Computed properties of ZrTaMo2 (Fm-3m)

This crystal was built from ZrTaNb2 (Fm-3m) by replacing Nb by Mo.

How was it computed?
The geometry is from r2SCAN (our DFT code, 500 eV cutoff) under symmetry constraints. Values from PBEsol (our DFT code) follow a separate relaxation.

Computing times, on virtual CPUs of a shared AMD EPYC server
Method | k-points | One run
r2SCAN (our DFT code) | 9×9×9 | 22 s on 1 CPU
PBEsol (our DFT code) | 9×9×9 | 14 s on 1 CPU
SCAN (VASP) | 9×9×9 | not given
TM (VASP) | 9×9×9 | not given
HSE06 (our DFT code) | 7×7×7 | 33 s on 2 CPUs
RPA@r2SCAN (VASP) | n/a | not given
PBEsol+DMFT (w2dynamics) | 16×16×16 | not given
One run is the wall time to compute the 4-atom cell from scratch, at fixed geometry with those k-points, plus any analysis of its bands, orbitals and charges, which differs between methods. The RPA's time for a cell covers about twenty starts of its program, on the primitive cell and several k-meshes, which count as one run. DMFT's k-points and times are for primitive cells, which can have fewer atoms, and one run covers its bands and all the iterations of its loop.

The plasma energy is the unscreened one, from the bands' slopes on the Fermi surface, which was sampled on a fine grid of its own, and not on the k-mesh. It is not the plasmon's energy, which is shifted by transitions between bands. Among metals that have been measured, Drude fits to optical data mostly come within 10% of such values for simple and noble metals. They are up to about 40% lower for transition metals and their compounds, and lower still for strongly correlated ones. Spin-orbit coupling can matter with Ta: in tests on metals with 5d elements, it lowered the plasma energy by 5% typically and 17% at most. The resistivity is only the part that phonons cause in a perfect, ordered crystal, by the Boltzmann equation with harmonic phonons and no thermal expansion. In tests, half of 74 compounds measured 1.1 to 2 times r2SCAN's value, or 1.2 to 2.1 times PBEsol's, in part from their defects. A quarter measured more, carbides often several times as much, and a few about a third less than was computed. Spin-orbit coupling is left out, and can matter with Ta: in tests with Ta, W, Re, Ir and Pt, leaving it out put the resistivity 4 to 36% low.

Where are the atoms?
The crystal is cubic (Fm-3m). Its primitive cell in JSON:
{"lattice_angstrom": [[0.0, 3.2696, 3.2696], [3.2696, 0.0, 3.2696], [3.2696, 3.2696, 0.0]], "species": ["Zr", "Mo", "Mo", "Ta"], "fractional": [[0.0, 0.0, 0.0], [0.25, 0.25, 0.25], [0.75, 0.75, 0.75], [0.5, 0.5, 0.5]]}

What does the calculation predict?
Property | Method and value
Formation energy (eV/atom) | r2SCAN gives −0.034, PBEsol gives −0.053
Volume per atom (Å³) | r2SCAN gives 17.48, PBEsol gives 17.06
Resistivity from phonons at 300 K (mean over directions), in μΩ cm | r2SCAN gives 13.2, PBEsol gives 11.0
Drude plasma energy (mean over directions), in eV | r2SCAN gives 8.02, PBEsol gives 8.19

It has no band gap in r2SCAN. It has none in HSE06 either. Dynamical mean-field theory (PBEsol+DMFT in w2dynamics; U = 3.2 eV and J = 0.53 eV on Mo d) describes the paramagnet at 600 K. Such results depend on U and J. The paramagnet is a Fermi liquid. It has a mass enhancement of 1.1 and no large unscreened d moment.

What is known of its stability?
At 0 K, r2SCAN finds no imaginary vibration in a supercell of 108 atoms. The RPA's numerical error is about 5 meV per atom in a crystal with a clear gap and 15 in one without, or at times three times that, so it doesn't resolve smaller differences. In RPA@r2SCAN (VASP), at the r2SCAN geometry, this crystal's formation energy from the elements is −0.031 eV/atom.